Relaxed structures: W2SSe3

In W2SSe3, one S atom in 4 was replaced by N, P or Cl. All runs used one cell of 24 atoms, in which the atoms and the lattice relaxed.

N substituting for S in W2SSe3 (P3m1), 1 in 4, relaxed in r2SCAN+D3(BJ):
{"group": "P3m1", "cell": {"a": 6.5, "c": 12.862}, "sites": [["N", "1a", 0, 0, 0.1638], ["S", "3d", 0.5014, 0.0027, 0.1208], ["Se", "1a", 0, 0, 0.3818], ["Se", "1b", "1/3", "2/3", 0.6226], ["Se", "1b", "1/3", "2/3", 0.8843], ["Se", "3d", 0.3323, 0.1661, 0.8841], ["Se", "3d", 0.3343, 0.1671, 0.6228], ["Se", "3d", 0.5011, 0.0021, 0.3668], ["W", "1a", 0, 0, 0.7529], ["W", "1b", "1/3", "2/3", 0.2366], ["W", "3d", 0.0002, 0.5001, 0.7536], ["W", "3d", 0.3132, 0.1566, 0.2378]]}

N substituting for S in W2SSe3 (P3m1), 1 in 4, relaxed in rVV10:
{"group": "P3m1", "cell": {"a": 6.604, "c": 12.965}, "sites": [["N", "1a", 0, 0, 0.1635], ["S", "3d", 0.5014, 0.0028, 0.1197], ["Se", "1a", 0, 0, 0.3832], ["Se", "1b", "1/3", "2/3", 0.6211], ["Se", "1b", "1/3", "2/3", 0.886], ["Se", "3d", 0.3321, 0.1661, 0.8858], ["Se", "3d", 0.3344, 0.1672, 0.6213], ["Se", "3d", 0.501, 0.0021, 0.3679], ["W", "1a", 0, 0, 0.7529], ["W", "1b", "1/3", "2/3", 0.2361], ["W", "3d", 0.0002, 0.5001, 0.7538], ["W", "3d", 0.3132, 0.1566, 0.2373]]}

P substituting for S in W2SSe3 (P3m1), 1 in 4, relaxed in r2SCAN+D3(BJ):
{"group": "P3m1", "cell": {"a": 6.554, "c": 12.718}, "sites": [["P", "1a", 0, 0, 0.1213], ["S", "3d", 0.5004, 0.0008, 0.1225], ["Se", "1a", 0, 0, 0.3726], ["Se", "1b", "1/3", "2/3", 0.6242], ["Se", "1b", "1/3", "2/3", 0.8864], ["Se", "3d", 0.0022, 0.5011, 0.3722], ["Se", "3d", 0.332, 0.166, 0.8866], ["Se", "3d", 0.3337, 0.1668, 0.6238], ["W", "1a", 0, 0, 0.7549], ["W", "1b", "1/3", "2/3", 0.2396], ["W", "3d", 0.3321, 0.166, 0.2397], ["W", "3d", 0.5001, 0.0003, 0.7555]]}

P substituting for S in W2SSe3 (P3m1), 1 in 4, relaxed in rVV10:
{"group": "P3m1", "cell": {"a": 6.66, "c": 12.859}, "sites": [["P", "1a", 0, 0, 0.1213], ["S", "3d", 0.5004, 0.0008, 0.1224], ["Se", "1a", 0, 0, 0.3741], ["Se", "1b", "1/3", "2/3", 0.6225], ["Se", "1b", "1/3", "2/3", 0.8871], ["Se", "3d", 0.0021, 0.5011, 0.3736], ["Se", "3d", 0.3321, 0.166, 0.8873], ["Se", "3d", 0.3337, 0.1668, 0.6222], ["W", "1a", 0, 0, 0.7545], ["W", "1b", "1/3", "2/3", 0.2398], ["W", "3d", 0.3318, 0.1659, 0.2398], ["W", "3d", 0.5001, 0.0003, 0.755]]}

Cl substituting for S in W2SSe3 (P3m1), 1 in 4, relaxed in r2SCAN+D3(BJ):
{"group": "P3m1", "cell": {"a": 6.54, "c": 12.906}, "sites": [["Cl", "1a", 0, 0, 0.1206], ["S", "3d", 0.0016, 0.5008, 0.1255], ["Se", "1a", 0, 0, 0.369], ["Se", "1b", "1/3", "2/3", 0.6229], ["Se", "1b", "1/3", "2/3", 0.8824], ["Se", "3d", 0.3332, 0.1666, 0.6228], ["Se", "3d", 0.3335, 0.1667, 0.8823], ["Se", "3d", 0.5001, 0.0002, 0.3758], ["W", "1a", 0, 0, 0.7526], ["W", "1b", "1/3", "2/3", 0.2438], ["W", "3d", 0.0002, 0.5001, 0.7526], ["W", "3d", 0.3475, 0.1737, 0.2438]]}

Cl substituting for S in W2SSe3 (P3m1), 1 in 4, relaxed in rVV10:
{"group": "P3m1", "cell": {"a": 6.638, "c": 13.013}, "sites": [["Cl", "1a", 0, 0, 0.118], ["S", "3d", 0.0016, 0.5008, 0.1244], ["Se", "1a", 0, 0, 0.3705], ["Se", "1b", "1/3", "2/3", 0.6212], ["Se", "1b", "1/3", "2/3", 0.8842], ["Se", "3d", 0.3332, 0.1666, 0.6213], ["Se", "3d", 0.3335, 0.1668, 0.8841], ["Se", "3d", 0.5001, 0.0002, 0.3774], ["W", "1a", 0, 0, 0.7527], ["W", "1b", "1/3", "2/3", 0.2435], ["W", "3d", 0.0003, 0.5002, 0.7527], ["W", "3d", 0.3464, 0.1732, 0.2435]]}
